Relaxed structures: LaCl3

Biaxial strain was applied to LaCl3 in the (0001) plane. Positive strain is tensile. The atoms and the rest of the lattice relaxed, so that the only stress is the imposed one.

LaCl3 (P63/m), -1.5% biaxial strain in the (0001) plane, relaxed in PBEsol (VASP):
{"group": "P6_3/m", "cell": {"a": 7.316, "c": 4.367}, "sites": [["Cl", "6h", 0.0857, 0.3855, 0.75], ["La", "2c", "1/3", "2/3", 0.25]]}

LaCl3 (P63/m), -3% biaxial strain in the (0001) plane, relaxed in PBEsol (VASP):
{"group": "P6_3/m", "cell": {"a": 7.204, "c": 4.425}, "sites": [["Cl", "6h", 0.0861, 0.3827, 0.75], ["La", "2c", "1/3", "2/3", 0.25]]}

LaCl3 (P63/m), -4.5% biaxial strain in the (0001) plane, relaxed in PBEsol (VASP):
{"group": "P6_3/m", "cell": {"a": 7.093, "c": 4.485}, "sites": [["Cl", "6h", 0.0871, 0.3797, 0.75], ["La", "2c", "1/3", "2/3", 0.25]]}

LaCl3 (P63/m), -4.5% biaxial strain in the (0001) plane, other dimensions held, relaxed in PBEsol (VASP):
{"group": "P6_3/m", "cell": {"a": 7.093, "c": 4.312}, "sites": [["Cl", "6h", 0.0867, 0.3759, 0.75], ["La", "2c", "1/3", "2/3", 0.25]]}
